Relaxed structures: Pb8S7Se

In Pb8S7Se, one S atom in 14 (site 2 of 3) was replaced by P, Cl or I. All runs used one cell of 32 atoms, in which the atoms and the lattice relaxed.

Pb8S7Se (Cmmm), relaxed in r2SCAN (our DFT code):
{"group": "Cmmm", "cell": {"a": 8.486, "b": 24.0, "c": 4.243}, "sites": [["Pb", "4f", 0.25, 0.25, 0.5], ["Pb", "4h", 0.2428, 0.5, 0.5], ["Pb", "4i", 0, 0.127, 0], ["Pb", "4i", 0, 0.3745, 0], ["S", "2b", 0, 0.5, 0], ["S", "4i", 0, 0.2511, 0], ["S", "8q", 0.2498, 0.3746, 0.5], ["Se", "2a", 0, 0, 0]]}

Pb8S7Se (Cmmm), relaxed in LDA (CP2K):
{"group": "Cmmm", "cell": {"a": 8.253, "b": 23.334, "c": 4.122}, "sites": [["Pb", "4f", 0.25, 0.25, 0.5], ["Pb", "4h", 0.2429, 0.5, 0.5], ["Pb", "4i", 0, 0.1271, 0], ["Pb", "4i", 0, 0.3747, 0], ["S", "2b", 0, 0.5, 0], ["S", "4i", 0, 0.2512, 0], ["S", "8q", 0.2499, 0.3747, 0.5], ["Se", "2a", 0, 0, 0]]}

P substituting for S (site 2 of 3) in Pb8S7Se (Cmmm), 1 in 14, relaxed in r2SCAN (our DFT code):
32
Lattice="0 0 -8.4571 -8.439 0.002 0 4.2167 12.0064 0" pbc="T T T"
Pb -4.197 3.03 -8.417
Pb -0.045 3.058 -8.417
Pb -4.227 8.952 -8.448
Pb -0.006 8.992 -8.446
Pb -2.169 0.125 -6.343
S -6.323 2.997 -6.343
P -2.109 3.013 -6.343
Pb -2.123 5.921 -6.343
Pb 2.098 6.023 -6.343
S 2.118 8.935 -6.343
S -2.094 9.041 -6.343
Pb -2.051 11.996 -6.343
Pb -4.197 3.03 -4.268
Pb -0.045 3.058 -4.269
S -4.216 5.977 -4.225
S 0.003 6.028 -4.224
Pb -4.227 8.952 -4.237
Pb -0.006 8.992 -4.24
Se -4.222 11.997 -4.225
S -0.002 11.998 -4.226
Pb -2.173 0.003 -2.114
Pb -6.267 0.065 -2.114
S -6.32 3.004 -2.114
S -2.107 2.995 -2.114
Pb -2.113 6.022 -2.114
Pb 2.097 5.972 -2.114
S -2.1 8.98 -2.114
S 2.122 8.985 -2.114
S -4.216 5.977 -0.003
S 0.003 6.028 -0.004
Se -4.222 11.997 -0.003
S -0.002 11.998 -0.003

P substituting for S (site 2 of 3) in Pb8S7Se (Cmmm), 1 in 14, relaxed in PBEsol (our DFT code):
32
Lattice="0 0 -8.3569 -8.3367 -0.0007 0 4.1694 11.8554 0" pbc="T T T"
Pb -4.135 2.981 -8.322
Pb -0.03 3.018 -8.32
Pb -4.167 8.832 -8.347
Pb 0.002 8.881 -8.349
Pb -2.141 0.102 -6.268
S -6.254 2.962 -6.268
P -2.089 2.972 -6.268
Pb -2.09 5.853 -6.268
Pb 2.08 5.939 -6.268
S 2.09 8.845 -6.268
S -2.079 8.915 -6.268
Pb -2.021 11.847 -6.268
Pb -4.135 2.981 -4.214
Pb -0.03 3.018 -4.215
S -4.166 5.904 -4.175
S 0.002 5.958 -4.176
Pb -4.167 8.832 -4.189
Pb 0.002 8.881 -4.186
Se -4.17 11.844 -4.176
S -0.001 11.845 -4.176
Pb -6.188 0.049 -2.089
S -6.259 2.969 -2.089
S -2.088 2.964 -2.089
Pb -6.259 5.894 -2.089
Pb -2.081 5.936 -2.089
S -2.078 8.88 -2.089
S 2.088 8.878 -2.089
Pb 2.023 11.854 -2.089
S -4.166 5.904 -0.004
S 0.002 5.958 -0.003
Se -4.17 11.844 -0.003
S -0.001 11.845 -0.002

P substituting for S (site 2 of 3) in Pb8S7Se (Cmmm), 1 in 14, relaxed in HSE06 (our DFT code):
32
Lattice="0 0 -8.4388 -8.4404 0.0016 0 4.2179 11.9877 0" pbc="T T T"
Pb -4.189 3.022 -8.398
Pb -0.044 3.048 -8.392
Pb -4.227 8.939 -8.431
Pb -0.006 8.977 -8.428
Pb -2.169 0.131 -6.329
S -6.331 2.992 -6.329
P -2.112 3.007 -6.329
Pb -2.121 5.913 -6.329
Pb 2.103 6.02 -6.329
S 2.117 8.923 -6.329
S -2.094 9.029 -6.329
Pb -2.05 11.971 -6.329
Pb -4.189 3.022 -4.261
Pb -0.044 3.048 -4.266
S -4.219 0.004 -4.213
S -4.221 5.96 -4.218
S 0 6.008 -4.212
Pb -4.227 8.939 -4.227
Pb -0.006 8.977 -4.23
Se -4.222 11.987 -4.219
Pb -6.268 0.076 -2.11
S -6.325 2.992 -2.11
S -2.113 2.986 -2.11
Pb -6.339 5.962 -2.11
Pb -2.11 6.02 -2.11
S -2.101 8.964 -2.11
S 2.122 8.968 -2.11
Pb 2.046 11.986 -2.11
S -4.219 0.004 -0.007
S -4.221 5.96 -0.002
S 0 6.008 -0.007
Se -4.222 11.987 -0.001

P substituting for S (site 2 of 3) in Pb8S7Se (Cmmm), 1 in 14, relaxed in LDA (CP2K):
32
Lattice="0 0 -8.228 -8.208 -0.0002 0 4.1043 11.6699 0" pbc="T T T"
Pb -4.074 2.933 -8.192
Pb -0.035 2.97 -8.186
Pb -4.105 8.697 -8.222
Pb 0 8.743 -8.218
Pb -2.107 0.109 -6.171
S -6.158 2.917 -6.171
P -2.054 2.927 -6.171
Pb -2.061 5.753 -6.171
Pb 2.047 5.849 -6.171
S 2.056 8.707 -6.171
S -2.042 8.779 -6.171
Pb -1.992 11.659 -6.171
Pb -0.035 2.97 -4.156
Pb -4.074 2.933 -4.15
S -4.103 5.812 -4.111
S 0.001 5.864 -4.111
Pb -4.105 8.697 -4.12
Pb 0 8.743 -4.124
Se -4.103 11.658 -4.112
S 0.002 11.659 -4.113
Pb -2.111 -0.001 -2.057
Pb -6.095 0.059 -2.057
S -6.155 2.922 -2.057
S -2.056 2.916 -2.057
Pb -6.164 5.794 -2.057
Pb -2.051 5.844 -2.057
S -2.048 8.74 -2.057
S 2.06 8.739 -2.057
S -4.103 5.812 -0.003
S 0.001 5.864 -0.003
Se -4.103 11.658 -0.002
S 0.002 11.659 -0.001

Cl substituting for S (site 2 of 3) in Pb8S7Se (Cmmm), 1 in 14, relaxed in r2SCAN (our DFT code):
32
Lattice="0 0 -8.5233 -8.5037 -0.0087 0 4.2642 12.0345 0" pbc="T T T"
Se -0.005 0.014 -8.518
Pb -6.316 0.03 -6.392
S -6.366 3.008 -6.392
Cl -2.118 2.998 -6.392
Pb -6.364 5.982 -6.392
Pb -2.11 6.182 -6.392
S -2.12 8.99 -6.392
S 2.125 9.018 -6.392
Pb 2.069 11.841 -6.392
S -4.259 0.007 -4.259
Se -0.005 0.014 -4.266
S -4.247 5.989 -4.26
S 0.01 6.047 -4.262
Pb -4.32 3.01 -4.183
Pb 0.083 3.062 -4.179
Pb -4.244 8.965 -4.246
Pb 0.008 9.003 -4.246
Pb -2.189 0.019 -2.131
S -6.367 3.01 -2.131
S -2.118 3.017 -2.131
Pb -2.122 5.996 -2.131
Pb 2.138 6.122 -2.131
S -2.123 9.006 -2.131
S 2.13 9.023 -2.131
Pb -2.058 11.914 -2.131
Pb -4.32 3.01 -0.079
Pb 0.083 3.062 -0.083
S -4.259 0.007 -0.003
S -4.247 5.989 -0.002
S 0.01 6.047 0.001
Pb -4.244 8.965 -0.015
Pb 0.008 9.003 -0.016

Cl substituting for S (site 2 of 3) in Pb8S7Se (Cmmm), 1 in 14, relaxed in PBEsol (our DFT code):
32
Lattice="0 0 -8.4204 -8.3928 -0.0093 0 4.2095 11.8858 0" pbc="T T T"
Se -0.007 0.01 -8.416
S -4.194 5.906 -8.419
Pb -6.232 0.018 -6.315
S -6.293 2.971 -6.315
Cl -2.089 2.965 -6.315
Pb -6.276 5.911 -6.315
Pb -2.079 6.099 -6.315
S -2.093 8.897 -6.315
S 2.098 8.897 -6.315
Pb 2.044 11.701 -6.315
S -4.205 0 -4.209
Se -0.007 0.01 -4.215
S -4.194 5.906 -4.211
S 0.005 5.965 -4.21
Pb -4.186 8.855 -4.195
Pb 0.01 8.902 -4.195
Pb -4.254 2.973 -4.136
Pb 0.081 3.031 -4.138
Pb -2.161 0.011 -2.105
S -6.283 2.974 -2.105
S -2.099 2.979 -2.105
Pb -2.087 5.927 -2.105
Pb 2.115 6.034 -2.105
S -2.095 8.893 -2.105
S 2.102 8.919 -2.105
Pb -2.028 11.781 -2.105
Pb -4.254 2.973 -0.074
Pb 0.081 3.031 -0.072
S -4.205 0 -0.001
S 0.005 5.965 0
Pb -4.186 8.855 -0.015
Pb 0.01 8.902 -0.016

Cl substituting for S (site 2 of 3) in Pb8S7Se (Cmmm), 1 in 14, relaxed in HSE06 (our DFT code):
32
Lattice="0 0 -8.4976 -8.5104 -0.0168 0 4.279 12.0413 0" pbc="T T T"
Se -0.004 0.009 -8.494
S 0.015 6.049 -8.496
Pb -6.32 0.031 -6.373
S -6.374 3.004 -6.373
Cl -2.118 2.996 -6.373
Pb -6.364 5.975 -6.373
Pb -2.101 6.181 -6.373
S -2.113 8.986 -6.373
S 2.134 9.021 -6.373
Pb 2.083 11.847 -6.373
Se -0.004 0.009 -4.252
S 0.015 6.049 -4.251
S -4.263 -0.005 -4.245
Pb -4.319 3.01 -4.169
Pb 0.086 3.062 -4.167
S -4.247 5.985 -4.243
Pb -4.237 8.968 -4.232
Pb 0.018 9.009 -4.233
Pb -2.191 0.022 -2.124
S -6.371 3.004 -2.124
S -2.124 3.017 -2.124
Pb -2.118 5.994 -2.124
Pb 2.148 6.121 -2.124
S -2.117 9.002 -2.124
S 2.141 9.026 -2.124
Pb -2.046 11.924 -2.124
Pb -4.319 3.01 -0.08
Pb 0.086 3.062 -0.081
S -4.263 -0.005 -0.003
S -4.247 5.985 -0.005
Pb -4.237 8.968 -0.017
Pb 0.018 9.009 -0.016

Cl substituting for S (site 2 of 3) in Pb8S7Se (Cmmm), 1 in 14, relaxed in LDA (CP2K):
32
Lattice="0 0 -8.2878 -8.268 -0.0088 0 4.1465 11.6989 0" pbc="T T T"
Se -0.004 0.007 -8.283
S -4.127 5.811 -8.285
Pb -6.141 0.019 -6.216
S -6.191 2.924 -6.216
Cl -2.06 2.917 -6.216
Pb -6.188 5.819 -6.216
Pb -2.054 5.995 -6.216
S -2.063 8.753 -6.216
S 2.063 8.765 -6.216
Pb 2.012 11.528 -6.216
S -4.14 -0.003 -4.142
Se -0.004 0.007 -4.148
Pb -4.191 2.93 -4.076
Pb 0.073 2.983 -4.072
S -4.127 5.811 -4.147
S 0.01 5.87 -4.142
Pb -4.125 8.719 -4.129
Pb 0.009 8.766 -4.129
Pb -2.127 0.015 -2.072
S -6.192 2.92 -2.072
S -2.059 2.929 -2.072
Pb -2.057 5.836 -2.072
Pb 2.077 5.935 -2.072
S -2.068 8.753 -2.072
S 2.071 8.776 -2.072
Pb -2.003 11.603 -2.072
Pb -4.191 2.93 -0.068
Pb 0.073 2.983 -0.072
S -4.14 -0.003 -0.001
S 0.01 5.87 -0.002
Pb -4.125 8.719 -0.015
Pb 0.009 8.766 -0.014

I substituting for S (site 2 of 3) in Pb8S7Se (Cmmm), 1 in 14, relaxed in r2SCAN (our DFT code):
32
Lattice="0 0 -8.5851 -8.5436 -0.0074 0 4.2823 12.0957 0" pbc="T T T"
Se -0.007 0.008 -8.581
S -0.008 6.082 -8.57
Pb -6.341 0.054 -6.439
S -6.411 3.027 -6.439
I -2.133 3.009 -6.439
Pb -6.396 5.992 -6.439
Pb -2.102 6.336 -6.439
S 2.152 8.982 -6.439
S -2.114 9.123 -6.439
Pb 2.077 11.776 -6.439
S -4.275 -0.002 -4.285
Se -0.007 0.008 -4.297
S -4.28 6.023 -4.269
S -0.008 6.082 -4.308
Pb -4.264 9.016 -4.273
Pb 0.007 9.051 -4.267
Pb 0.147 3.085 -4.152
Pb -4.408 3.03 -4.149
Pb -2.197 0.047 -2.146
S -6.404 3.017 -2.146
S -2.144 3.032 -2.146
Pb -2.14 6.009 -2.146
Pb 2.16 6.197 -2.146
S -2.119 9.046 -2.146
S 2.154 9.065 -2.146
Pb -2.069 11.933 -2.146
Pb -4.408 3.03 -0.144
Pb 0.147 3.085 -0.141
S -4.275 -0.002 -0.008
S -4.28 6.023 -0.023
Pb -4.264 9.016 -0.02
Pb 0.007 9.051 -0.025

I substituting for S (site 2 of 3) in Pb8S7Se (Cmmm), 1 in 14, relaxed in PBEsol (our DFT code):
32
Lattice="0 0 -8.4785 -8.43 -0.0049 0 4.2219 11.942 0" pbc="T T T"
Se -0.009 0.007 -8.472
Pb -6.26 0.05 -6.359
S -6.32 2.989 -6.359
I -2.097 2.968 -6.359
Pb -6.309 5.915 -6.359
Pb -2.094 6.244 -6.359
S 2.116 8.855 -6.359
S -2.103 9.023 -6.359
Pb 2.042 11.633 -6.359
Se -0.009 0.007 -4.246
S -4.214 5.939 -4.237
S -0.004 5.996 -4.238
Pb -4.211 8.906 -4.223
Pb 0.002 8.947 -4.216
S 0.004 11.936 -4.234
Pb -4.339 2.993 -4.105
Pb 0.141 3.055 -4.102
Pb -2.171 0.034 -2.12
S -6.313 2.988 -2.12
S -2.108 2.996 -2.12
Pb -2.105 5.944 -2.12
Pb 2.117 6.101 -2.12
S -2.098 8.934 -2.12
S 2.111 8.962 -2.12
Pb -2.047 11.805 -2.12
Pb -4.339 2.993 -0.134
Pb 0.141 3.055 -0.137
S -4.214 5.939 -0.002
S -0.004 5.996 -0.001
Pb -4.211 8.906 -0.016
Pb 0.002 8.947 -0.023
S 0.004 11.936 -0.005

I substituting for S (site 2 of 3) in Pb8S7Se (Cmmm), 1 in 14, relaxed in HSE06 (our DFT code):
32
Lattice="0 0 -8.5623 -8.5379 -0.0495 0 4.339 12.1227 0" pbc="T T T"
Se -0.009 0.003 -8.56
S 0.011 6.081 -8.517
Pb -6.336 0.032 -6.422
S -6.402 2.999 -6.422
I -2.121 2.994 -6.422
Pb -6.365 5.96 -6.422
Pb -2.019 6.324 -6.422
S 2.199 9.006 -6.422
S -2.059 9.102 -6.422
Pb 2.13 11.795 -6.422
Se -0.009 0.003 -4.283
S 0.011 6.081 -4.326
Pb -4.217 9.008 -4.261
Pb 0.05 9.064 -4.257
S 0.062 12.085 -4.277
S -4.263 5.996 -4.226
Pb -4.385 3.016 -4.13
Pb 0.163 3.091 -4.145
Pb -2.196 0.045 -2.141
S -6.387 2.991 -2.141
S -2.141 3.026 -2.141
Pb -2.119 5.995 -2.141
Pb 2.224 6.213 -2.141
S -2.069 9.048 -2.141
S 2.204 9.073 -2.141
Pb -2.013 11.928 -2.141
Pb -4.385 3.016 -0.151
Pb 0.163 3.091 -0.136
S -4.263 5.996 -0.055
Pb -4.217 9.008 -0.02
Pb 0.05 9.064 -0.024
S 0.062 12.085 -0.004

I substituting for S (site 2 of 3) in Pb8S7Se (Cmmm), 1 in 14, relaxed in LDA (CP2K):
32
Lattice="0 0 -8.349 -8.3074 -0.0046 0 4.1602 11.7615 0" pbc="T T T"
Se -0.005 0.005 -8.346
S -0.003 5.905 -8.348
Pb -6.169 0.05 -6.262
S -6.23 2.941 -6.262
I -2.07 2.924 -6.262
Pb -6.221 5.829 -6.262
Pb -2.064 6.149 -6.262
S 2.083 8.724 -6.262
S -2.068 8.886 -6.262
Pb 2.013 11.461 -6.262
Se -0.005 0.005 -4.178
S -4.153 5.848 -4.17
S -0.003 5.905 -4.175
Pb -4.151 8.773 -4.156
Pb 0.002 8.813 -4.154
S 0.008 11.756 -4.172
Pb -4.278 2.95 -4.042
Pb 0.138 3.006 -4.04
Pb -2.137 0.033 -2.087
S -6.224 2.942 -2.087
S -2.079 2.949 -2.087
Pb -2.077 5.855 -2.087
Pb 2.086 6.005 -2.087
S -2.07 8.802 -2.087
S 2.085 8.824 -2.087
Pb -2.02 11.63 -2.087
Pb -4.278 2.95 -0.132
Pb 0.138 3.006 -0.135
S -4.153 5.848 -0.004
Pb -4.151 8.773 -0.018
Pb 0.002 8.813 -0.021
S 0.008 11.756 -0.002
